Relaxed structures: GeSb2Te4

A uniaxial stress strained a sheet of GeSb2Te4 along a shortest lattice vector. Positive strain is tensile. The atoms and the rest of the lattice relaxed, so that the only stress is the imposed one.

A sheet of GeSb2Te4, +1% uniaxial strain along a shortest lattice vector, relaxed in PBE (GPAW):
7
Lattice="4.2998 0 0 -2.1499 3.6783 0 0 0 24.0239" pbc="T T F"
Te 0 0.03 6.449
Ge 2.15 1.252 7.852
Te 0 2.464 10.055
Sb 0 0.003 11.795
Te 2.15 1.215 13.813
Sb 0 2.426 15.828
Te 2.15 3.645 17.543

A sheet of GeSb2Te4, +2% uniaxial strain along a shortest lattice vector, relaxed in PBE (GPAW):
7
Lattice="4.3424 0 0 -2.1712 3.6685 0 0 0 24.0239" pbc="T T F"
Te 0 0.06 6.464
Ge 2.171 1.274 7.861
Te 0 2.47 10.063
Sb 0 0.007 11.797
Te 2.171 1.201 13.809
Sb 0 2.394 15.817
Te 2.171 3.601 17.525

A sheet of GeSb2Te4, +4% uniaxial strain along a shortest lattice vector, relaxed in PBE (GPAW):
7
Lattice="4.4276 0 0 -2.2138 3.6504 0 0 0 24.0239" pbc="T T F"
Te 0 0.115 6.497
Ge 2.214 1.314 7.88
Te 0 2.483 10.081
Sb 0 0.015 11.799
Te 2.214 1.174 13.798
Sb 0 2.333 15.794
Te 2.214 3.517 17.488

A sheet of GeSb2Te4, +4% uniaxial strain along a shortest lattice vector, other dimensions held, relaxed in PBE (GPAW):
7
Lattice="4.4276 0 0 -2.2138 3.6869 0 0 0 24.0239" pbc="T T F"
Te 0 0.09 6.522
Ge 2.214 1.307 7.897
Te 0 2.497 10.09
Sb 0 0.012 11.799
Te 2.214 1.195 13.79
Sb 0 2.378 15.777
Te 2.214 3.581 17.462
